Relaxed structures: Hf2RhAu3

In Hf2RhAu3, one Hf atom in 8 (next to 6 Au and 4 Rh) was replaced by Sc, Mn or Zr. All runs used one cell of 24 atoms, in which the atoms and the lattice relaxed.

Hf2RhAu3 (P4mm), relaxed in r2SCAN+rVV10:
{"group": "P4mm", "cell": {"a": 3.482, "c": 8.681}, "sites": [["Au", "1a", 0, 0, 0.6575], ["Au", "1b", 0.5, 0.5, 0.1592], ["Au", "1b", 0.5, 0.5, 0.8292], ["Hf", "1a", 0, 0, 0.0002], ["Hf", "1b", 0.5, 0.5, 0.481], ["Rh", "1a", 0, 0, 0.3309]]}

Hf2RhAu3 (P4mm), relaxed in HSE06:
{"group": "P4mm", "cell": {"a": 3.497, "c": 8.729}, "sites": [["Au", "1a", 0, 0, 0.6577], ["Au", "1b", 0.5, 0.5, 0.1585], ["Au", "1b", 0.5, 0.5, 0.8296], ["Hf", "1a", 0, 0, 0.0018], ["Hf", "1b", 0.5, 0.5, 0.4786], ["Rh", "1a", 0, 0, 0.3317]]}

Hf2RhAu3 (P4mm), relaxed in HISS:
{"group": "P4mm", "cell": {"a": 3.486, "c": 8.73}, "sites": [["Au", "1a", 0, 0, 0.658], ["Au", "1b", 0.5, 0.5, 0.1582], ["Au", "1b", 0.5, 0.5, 0.8297], ["Hf", "1a", 0, 0, 0.0021], ["Hf", "1b", 0.5, 0.5, 0.478], ["Rh", "1a", 0, 0, 0.3318]]}

Sc substituting for Hf (next to 6 Au and 4 Rh) in Hf2RhAu3 (P4mm), 1 in 8, relaxed in r2SCAN:
{"group": "I4mm", "cell": {"a": 6.997, "c": 17.414}, "sites": [["Au", "2a", 0, 0, 0.1717], ["Au", "2a", 0, 0, 0.335], ["Au", "2a", 0, 0, 0.6689], ["Au", "2a", 0, 0, 0.8342], ["Au", "4b", 0, 0.5, 0.1705], ["Au", "4b", 0, 0.5, 0.335], ["Au", "8c", 0.2498, 0.2498, 0.9217], ["Hf", "2a", 0, 0, 0.01], ["Hf", "4b", 0, 0.5, 0.0096], ["Hf", "8c", 0.2498, 0.2498, 0.7495], ["Rh", "8c", 0.2452, 0.2452, 0.0851], ["Sc", "2a", 0, 0, 0.5085]]}

Sc substituting for Hf (next to 6 Au and 4 Rh) in Hf2RhAu3 (P4mm), 1 in 8, relaxed in PBEsol:
{"group": "I4mm", "cell": {"a": 6.95, "c": 17.295}, "sites": [["Au", "2a", 0, 0, 0.1714], ["Au", "2a", 0, 0, 0.3354], ["Au", "2a", 0, 0, 0.6688], ["Au", "2a", 0, 0, 0.8348], ["Au", "4b", 0, 0.5, 0.1703], ["Au", "4b", 0, 0.5, 0.3354], ["Au", "8c", 0.25, 0.25, 0.9215], ["Hf", "2a", 0, 0, 0.0096], ["Hf", "4b", 0, 0.5, 0.0094], ["Hf", "8c", 0.2497, 0.2497, 0.7497], ["Rh", "8c", 0.2458, 0.2458, 0.0852], ["Sc", "2a", 0, 0, 0.5085]]}

Sc substituting for Hf (next to 6 Au and 4 Rh) in Hf2RhAu3 (P4mm), 1 in 8, relaxed in r2SCAN+rVV10:
{"group": "I4mm", "cell": {"a": 6.964, "c": 17.355}, "sites": [["Au", "2a", 0, 0, 0.1716], ["Au", "2a", 0, 0, 0.3352], ["Au", "2a", 0, 0, 0.6689], ["Au", "2a", 0, 0, 0.8344], ["Au", "4b", 0, 0.5, 0.1705], ["Au", "4b", 0, 0.5, 0.3351], ["Au", "8c", 0.2498, 0.2498, 0.9216], ["Hf", "2a", 0, 0, 0.0098], ["Hf", "4b", 0, 0.5, 0.0094], ["Hf", "8c", 0.2498, 0.2498, 0.7496], ["Rh", "8c", 0.2456, 0.2456, 0.0852], ["Sc", "2a", 0, 0, 0.5084]]}

Sc substituting for Hf (next to 6 Au and 4 Rh) in Hf2RhAu3 (P4mm), 1 in 8, relaxed in HSE06:
{"group": "I4mm", "cell": {"a": 6.992, "c": 17.458}, "sites": [["Au", "2a", 0, 0, 0.1719], ["Au", "2a", 0, 0, 0.3349], ["Au", "2a", 0, 0, 0.6691], ["Au", "2a", 0, 0, 0.8342], ["Au", "4b", 0, 0.5, 0.1707], ["Au", "4b", 0, 0.5, 0.3349], ["Au", "8c", 0.2498, 0.2498, 0.9215], ["Hf", "2a", 0, 0, 0.0107], ["Hf", "4b", 0, 0.5, 0.0104], ["Hf", "8c", 0.2499, 0.2499, 0.7491], ["Rh", "8c", 0.2448, 0.2448, 0.085], ["Sc", "2a", 0, 0, 0.5091]]}

Sc substituting for Hf (next to 6 Au and 4 Rh) in Hf2RhAu3 (P4mm), 1 in 8, relaxed in HISS:
{"group": "I4mm", "cell": {"a": 6.97, "c": 17.462}, "sites": [["Au", "2a", 0, 0, 0.1721], ["Au", "2a", 0, 0, 0.3348], ["Au", "2a", 0, 0, 0.6693], ["Au", "2a", 0, 0, 0.834], ["Au", "4b", 0, 0.5, 0.1709], ["Au", "4b", 0, 0.5, 0.3348], ["Au", "8c", 0.2497, 0.2497, 0.9213], ["Hf", "2a", 0, 0, 0.011], ["Hf", "4b", 0, 0.5, 0.0106], ["Hf", "8c", 0.25, 0.25, 0.749], ["Rh", "8c", 0.2447, 0.2447, 0.085], ["Sc", "2a", 0, 0, 0.5093]]}

Mn substituting for Hf (next to 6 Au and 4 Rh) in Hf2RhAu3 (P4mm), 1 in 8, spin-polarized, relaxed in r2SCAN:
{"group": "I4mm", "cell": {"a": 6.971, "c": 17.399}, "sites": [["Au", "2a", 0, 0, 0.1708], ["Au", "2a", 0, 0, 0.334], ["Au", "2a", 0, 0, 0.6676], ["Au", "2a", 0, 0, 0.8356], ["Au", "4b", 0, 0.5, 0.1705], ["Au", "4b", 0, 0.5, 0.3353], ["Au", "8c", 0.2462, 0.2462, 0.4222], ["Hf", "2a", 0, 0, 0.0097], ["Hf", "4b", 0, 0.5, 0.0094], ["Hf", "8c", 0.2495, 0.2495, 0.7495], ["Mn", "2a", 0, 0, 0.5096], ["Rh", "8c", 0.2452, 0.2452, 0.085]]}

Mn substituting for Hf (next to 6 Au and 4 Rh) in Hf2RhAu3 (P4mm), 1 in 8, spin-polarized, relaxed in PBEsol:
{"group": "I4mm", "cell": {"a": 6.91, "c": 17.294}, "sites": [["Au", "2a", 0, 0, 0.1692], ["Au", "2a", 0, 0, 0.3338], ["Au", "2a", 0, 0, 0.6678], ["Au", "2a", 0, 0, 0.8366], ["Au", "4b", 0, 0.5, 0.1703], ["Au", "4b", 0, 0.5, 0.3359], ["Au", "8c", 0.2446, 0.2446, 0.4222], ["Hf", "2a", 0, 0, 0.0092], ["Hf", "4b", 0, 0.5, 0.0093], ["Hf", "8c", 0.2495, 0.2495, 0.7499], ["Mn", "2a", 0, 0, 0.51], ["Rh", "8c", 0.2491, 0.2491, 0.0846]]}

Mn substituting for Hf (next to 6 Au and 4 Rh) in Hf2RhAu3 (P4mm), 1 in 8, spin-polarized, relaxed in r2SCAN+rVV10:
{"group": "I4mm", "cell": {"a": 6.935, "c": 17.343}, "sites": [["Au", "2a", 0, 0, 0.1705], ["Au", "2a", 0, 0, 0.334], ["Au", "2a", 0, 0, 0.6677], ["Au", "2a", 0, 0, 0.8359], ["Au", "4b", 0, 0.5, 0.1704], ["Au", "4b", 0, 0.5, 0.3355], ["Au", "8c", 0.2459, 0.2459, 0.4221], ["Hf", "2a", 0, 0, 0.0095], ["Hf", "4b", 0, 0.5, 0.0092], ["Hf", "8c", 0.2495, 0.2495, 0.7497], ["Mn", "2a", 0, 0, 0.5094], ["Rh", "8c", 0.2461, 0.2461, 0.0849]]}

Mn substituting for Hf (next to 6 Au and 4 Rh) in Hf2RhAu3 (P4mm), 1 in 8, spin-polarized, relaxed in HSE06:
{"group": "I4mm", "cell": {"a": 6.977, "c": 17.438}, "sites": [["Au", "2a", 0, 0, 0.1721], ["Au", "2a", 0, 0, 0.3342], ["Au", "2a", 0, 0, 0.6677], ["Au", "2a", 0, 0, 0.835], ["Au", "4b", 0, 0.5, 0.1706], ["Au", "4b", 0, 0.5, 0.3349], ["Au", "8c", 0.2475, 0.2475, 0.4218], ["Hf", "2a", 0, 0, 0.0105], ["Hf", "4b", 0, 0.5, 0.01], ["Hf", "8c", 0.2497, 0.2497, 0.749], ["Mn", "2a", 0, 0, 0.5094], ["Rh", "8c", 0.2421, 0.2421, 0.0853]]}

Mn substituting for Hf (next to 6 Au and 4 Rh) in Hf2RhAu3 (P4mm), 1 in 8, spin-polarized, relaxed in HISS (doubtful):
{"group": "I4mm", "cell": {"a": 6.964, "c": 17.463}, "sites": [["Au", "2a", 0, 0, 0.172], ["Au", "2a", 0, 0, 0.3342], ["Au", "2a", 0, 0, 0.6687], ["Au", "2a", 0, 0, 0.8347], ["Au", "4b", 0, 0.5, 0.1706], ["Au", "4b", 0, 0.5, 0.3346], ["Au", "8c", 0.2483, 0.2483, 0.4217], ["Hf", "2a", 0, 0, 0.0091], ["Hf", "4b", 0, 0.5, 0.0088], ["Hf", "8c", 0.25, 0.25, 0.2489], ["Mn", "2a", 0, 0, 0.5094], ["Rh", "8c", 0.243, 0.243, 0.0865]]}

Zr substituting for Hf (next to 6 Au and 4 Rh) in Hf2RhAu3 (P4mm), 1 in 8, relaxed in r2SCAN:
{"group": "I4mm", "cell": {"a": 7.005, "c": 17.424}, "sites": [["Au", "2a", 0, 0, 0.1707], ["Au", "2a", 0, 0, 0.3352], ["Au", "2a", 0, 0, 0.6706], ["Au", "2a", 0, 0, 0.8349], ["Au", "4b", 0, 0.5, 0.1705], ["Au", "4b", 0, 0.5, 0.3353], ["Au", "8c", 0.2487, 0.2487, 0.9212], ["Hf", "2a", 0, 0, 0.0099], ["Hf", "4b", 0, 0.5, 0.0098], ["Hf", "8c", 0.25, 0.25, 0.2498], ["Rh", "8c", 0.2493, 0.2493, 0.0846], ["Zr", "2a", 0, 0, 0.5091]]}

Zr substituting for Hf (next to 6 Au and 4 Rh) in Hf2RhAu3 (P4mm), 1 in 8, relaxed in PBEsol:
{"group": "I4mm", "cell": {"a": 6.958, "c": 17.301}, "sites": [["Au", "2a", 0, 0, 0.1704], ["Au", "2a", 0, 0, 0.3356], ["Au", "2a", 0, 0, 0.6704], ["Au", "2a", 0, 0, 0.8354], ["Au", "4b", 0, 0.5, 0.1703], ["Au", "4b", 0, 0.5, 0.3357], ["Au", "8c", 0.2489, 0.2489, 0.921], ["Hf", "2a", 0, 0, 0.0095], ["Hf", "4b", 0, 0.5, 0.0093], ["Hf", "8c", 0.25, 0.25, 0.2501], ["Rh", "8c", 0.2495, 0.2495, 0.0848], ["Zr", "2a", 0, 0, 0.5088]]}

Zr substituting for Hf (next to 6 Au and 4 Rh) in Hf2RhAu3 (P4mm), 1 in 8, relaxed in r2SCAN+rVV10:
{"group": "I4mm", "cell": {"a": 6.973, "c": 17.362}, "sites": [["Au", "2a", 0, 0, 0.1706], ["Au", "2a", 0, 0, 0.3353], ["Au", "2a", 0, 0, 0.6706], ["Au", "2a", 0, 0, 0.8351], ["Au", "4b", 0, 0.5, 0.1705], ["Au", "4b", 0, 0.5, 0.3354], ["Au", "8c", 0.2487, 0.2487, 0.9211], ["Hf", "2a", 0, 0, 0.0097], ["Hf", "4b", 0, 0.5, 0.0095], ["Hf", "8c", 0.25, 0.25, 0.2499], ["Rh", "8c", 0.2493, 0.2493, 0.0847], ["Zr", "2a", 0, 0, 0.5089]]}

Zr substituting for Hf (next to 6 Au and 4 Rh) in Hf2RhAu3 (P4mm), 1 in 8, relaxed in HSE06:
{"group": "I4mm", "cell": {"a": 7.001, "c": 17.454}, "sites": [["Au", "2a", 0, 0, 0.1708], ["Au", "2a", 0, 0, 0.3352], ["Au", "2a", 0, 0, 0.6708], ["Au", "2a", 0, 0, 0.835], ["Au", "4b", 0, 0.5, 0.1708], ["Au", "4b", 0, 0.5, 0.3353], ["Au", "8c", 0.2491, 0.2491, 0.921], ["Hf", "2a", 0, 0, 0.0108], ["Hf", "4b", 0, 0.5, 0.0108], ["Hf", "8c", 0.25, 0.25, 0.7491], ["Rh", "8c", 0.2498, 0.2498, 0.0843], ["Zr", "2a", 0, 0, 0.5102]]}

Zr substituting for Hf (next to 6 Au and 4 Rh) in Hf2RhAu3 (P4mm), 1 in 8, relaxed in HISS:
{"group": "I4mm", "cell": {"a": 6.98, "c": 17.454}, "sites": [["Au", "2a", 0, 0, 0.1711], ["Au", "2a", 0, 0, 0.3352], ["Au", "2a", 0, 0, 0.6709], ["Au", "2a", 0, 0, 0.8349], ["Au", "4b", 0, 0.5, 0.1709], ["Au", "4b", 0, 0.5, 0.3352], ["Au", "8c", 0.2491, 0.2491, 0.9209], ["Hf", "2a", 0, 0, 0.0111], ["Hf", "4b", 0, 0.5, 0.011], ["Hf", "8c", 0.25, 0.25, 0.2489], ["Rh", "8c", 0.2497, 0.2497, 0.0842], ["Zr", "2a", 0, 0, 0.5105]]}
